Relaxed structures: Ta2CrPd9

One point defect at a time was put into Ta2CrPd9: Cr-on-Ta antisite; B interstitial. The perfect cell has 24 atoms. Its lattice was held, and the atoms relaxed.

A neutral Cr-on-Ta antisite in Ta2CrPd9 (P4/mmm), 24-atom cell, spin-polarized, relaxed in r2SCAN:
{"group": "I4mm", "cell": {"a": 5.557, "c": 23.555}, "sites": [["Cr", "2a", 0, 0, 0.0003], ["Cr", "2a", 0, 0, 0.1643], ["Cr", "2a", 0, 0, 0.5029], ["Pd", "4b", 0, 0.5, 0.1683], ["Pd", "4b", 0, 0.5, 0.3326], ["Pd", "4b", 0, 0.5, 0.4993], ["Pd", "8c", 0.2485, 0.2485, 0.7513], ["Pd", "8c", 0.2488, 0.2488, 0.585], ["Pd", "8c", 0.25, 0.25, 0.9141], ["Ta", "2a", 0, 0, 0.3359], ["Ta", "2a", 0, 0, 0.6606], ["Ta", "2a", 0, 0, 0.8339]]}

A neutral Cr-on-Ta antisite in Ta2CrPd9 (P4/mmm), 24-atom cell, spin-polarized, relaxed in PBEsol:
{"group": "I4mm", "cell": {"a": 5.519, "c": 23.353}, "sites": [["Cr", "2a", 0, 0, 0.0008], ["Cr", "2a", 0, 0, 0.1632], ["Cr", "2a", 0, 0, 0.5034], ["Pd", "4b", 0, 0.5, 0.1677], ["Pd", "4b", 0, 0.5, 0.3329], ["Pd", "4b", 0, 0.5, 0.4996], ["Pd", "8c", 0.2493, 0.2493, 0.5844], ["Pd", "8c", 0.2494, 0.2494, 0.7507], ["Pd", "8c", 0.2499, 0.2499, 0.9151], ["Ta", "2a", 0, 0, 0.3362], ["Ta", "2a", 0, 0, 0.6618], ["Ta", "2a", 0, 0, 0.8338]]}

A neutral B interstitial in Ta2CrPd9 (P4/mmm), 24-atom cell, spin-polarized, relaxed in r2SCAN:
{"group": "Fmmm", "cell": {"a": 7.858, "b": 7.858, "c": 23.555}, "sites": [["B", "4a", 0, 0, 0], ["Cr", "8g", 0.2289, 0, 0.5], ["Pd", "8f", 0.25, 0.25, 0.25], ["Pd", "8h", 0, 0.2448, 0.5], ["Pd", "8i", 0, 0, 0.0883], ["Pd", "8i", 0, 0, 0.2503], ["Pd", "8i", 0, 0, 0.4125], ["Pd", "16j", 0.25, 0.25, 0.0877], ["Pd", "16m", 0, 0.2484, 0.1694], ["Ta", "16n", 0.2464, 0, 0.3356]]}

A neutral B interstitial in Ta2CrPd9 (P4/mmm), 24-atom cell, spin-polarized, relaxed in PBEsol:
{"group": "Fmmm", "cell": {"a": 7.805, "b": 7.805, "c": 23.353}, "sites": [["B", "4a", 0, 0, 0], ["Cr", "8g", 0.2339, 0, 0.5], ["Pd", "8f", 0.25, 0.25, 0.25], ["Pd", "8h", 0, 0.2397, 0.5], ["Pd", "8i", 0, 0, 0.0885], ["Pd", "8i", 0, 0, 0.2499], ["Pd", "8i", 0, 0, 0.4134], ["Pd", "16j", 0.25, 0.25, 0.0865], ["Pd", "16m", 0, 0.2493, 0.1689], ["Ta", "16n", 0.2466, 0, 0.3357]]}
